Relaxed structures: TaCd3

In strained TaCd3, one Ta atom in 8 was replaced by Ti or W. All runs used one cell of 32 atoms, in which the atoms and the lattice normal to the strained plane relaxed.

TaCd3 (P4/mmm), under +0.5% of biaxial strain in the (001) plane, relaxed in PBEsol (Quantum ESPRESSO):
{"group": "P4/mmm", "cell": {"a": 4.237, "c": 4.195}, "sites": [["Cd", "1c", 0.5, 0.5, 0], ["Cd", "2e", 0, 0.5, 0.5], ["Ta", "1a", 0, 0, 0]]}

TaCd3 (P4/mmm), under +0.5% of biaxial strain in the (001) plane, relaxed in LAK (VASP):
{"group": "P4/mmm", "cell": {"a": 4.237, "c": 4.492}, "sites": [["Cd", "1c", 0.5, 0.5, 0], ["Cd", "2e", 0, 0.5, 0.5], ["Ta", "1a", 0, 0, 0]]}

Ti substituting for Ta in TaCd3 (P4/mmm), under +0.5% of biaxial strain in the (001) plane, 1 in 8, relaxed in PBEsol (Quantum ESPRESSO):
{"group": "I4/mmm", "cell": {"a": 8.473, "c": 16.785}, "sites": [["Cd", "8f", 0.25, 0.25, 0.25], ["Cd", "8h", 0.2498, 0.2498, 0], ["Cd", "16n", 0, 0.2495, 0.1246], ["Cd", "16n", 0, 0.2501, 0.3749], ["Ta", "2b", 0, 0, 0.5], ["Ta", "4c", 0, 0.5, 0], ["Ta", "4d", 0, 0.5, 0.25], ["Ta", "4e", 0, 0, 0.2496], ["Ti", "2a", 0, 0, 0]]}

W substituting for Ta in TaCd3 (P4/mmm), under +0.5% of biaxial strain in the (001) plane, 1 in 8, relaxed in PBEsol (Quantum ESPRESSO):
{"group": "I4/mmm", "cell": {"a": 8.473, "c": 16.711}, "sites": [["Cd", "8f", 0.25, 0.25, 0.25], ["Cd", "8h", 0.2486, 0.2486, 0], ["Cd", "16n", 0, 0.2487, 0.1245], ["Cd", "16n", 0, 0.2501, 0.3752], ["Ta", "2b", 0, 0, 0.5], ["Ta", "4c", 0, 0.5, 0], ["Ta", "4d", 0, 0.5, 0.25], ["Ta", "4e", 0, 0, 0.2505], ["W", "2a", 0, 0, 0]]}

W substituting for Ta in TaCd3 (P4/mmm), under +0.5% of biaxial strain in the (001) plane, 1 in 8, relaxed in LAK (VASP):
{"group": "I4/mmm", "cell": {"a": 8.473, "c": 17.9}, "sites": [["Cd", "8f", 0.25, 0.25, 0.25], ["Cd", "8h", 0.2485, 0.2485, 0], ["Cd", "16n", 0, 0.2488, 0.1241], ["Cd", "16n", 0, 0.25, 0.3754], ["Ta", "2b", 0, 0, 0.5], ["Ta", "4c", 0, 0.5, 0], ["Ta", "4d", 0, 0.5, 0.25], ["Ta", "4e", 0, 0, 0.2503], ["W", "2a", 0, 0, 0]]}
